Relaxed structures: BeZnTe2

In BeZnTe2, a fraction x of the Te atoms was replaced by S. Every composition used one cell of 8 atoms with 4 of these sites, and the atoms and the lattice relaxed.

BeZnTe2 (Cm), relaxed in BEEF-vdW (VASP):
{"group": "Cm", "cell": {"a": 7.29, "b": 4.212, "c": 7.319, "beta": 109.35}, "sites": [["Be", "2a", 0.2504, 0, 0.7501], ["Te", "2a", 0.3683, 0, 0.1057], ["Te", "2a", 0.3806, 0.5, 0.641], ["Zn", "2a", 0.2507, 0.5, 0.2532]]}

Be2Zn2Te3S (Cm), relaxed in BEEF-vdW (VASP):
{"group": "Cm", "cell": {"a": 13.626, "b": 4.087, "c": 7.053, "beta": 100.04}, "sites": [["Be", "2a", 0.1305, 0.5, 0.845], ["Be", "2a", 0.1313, 0, 0.4035], ["S", "2a", 0.1774, 0.5, 0.562], ["Te", "2a", 0.1811, 0, 0.0573], ["Te", "2a", 0.4458, 0, 0.8054], ["Te", "2a", 0.4506, 0.5, 0.3289], ["Zn", "2a", 0.3549, 0.5, 0.6229], ["Zn", "2a", 0.3783, 0, 0.1249]]}

BeZnTeS (Cm), relaxed in BEEF-vdW (VASP):
{"group": "Cm", "cell": {"a": 13.069, "b": 3.947, "c": 6.836, "beta": 100.1}, "sites": [["Be", "2a", 0.112, 0, 0.3451], ["Be", "2a", 0.137, 0.5, 0.9089], ["S", "2a", 0.1804, 0, 0.0724], ["S", "2a", 0.4459, 0.5, 0.3013], ["Te", "2a", 0.1769, 0.5, 0.5539], ["Te", "2a", 0.4503, 0, 0.8262], ["Zn", "2a", 0.3662, 0, 0.1455], ["Zn", "2a", 0.3811, 0.5, 0.5967]]}

Be2Zn2TeS3 (Cm), relaxed in BEEF-vdW (VASP):
{"group": "Cm", "cell": {"a": 12.591, "b": 3.813, "c": 6.59, "beta": 100.12}, "sites": [["Be", "2a", 0.1151, 0, 0.342], ["Be", "2a", 0.1199, 0.5, 0.8995], ["S", "2a", 0.1757, 0, 0.0591], ["S", "2a", 0.4453, 0.5, 0.3058], ["S", "2a", 0.4521, 0, 0.8283], ["Te", "2a", 0.1806, 0.5, 0.5591], ["Zn", "2a", 0.3689, 0, 0.1255], ["Zn", "2a", 0.3923, 0.5, 0.6307]]}

BeZnS2 (Cm), relaxed in BEEF-vdW (VASP):
{"group": "Cm", "cell": {"a": 6.339, "b": 3.661, "c": 6.376, "beta": 109.33}, "sites": [["Be", "2a", 0.2508, 0, 0.752], ["S", "2a", 0.3665, 0, 0.0997], ["S", "2a", 0.3816, 0.5, 0.6444], ["Zn", "2a", 0.2512, 0.5, 0.2539]]}
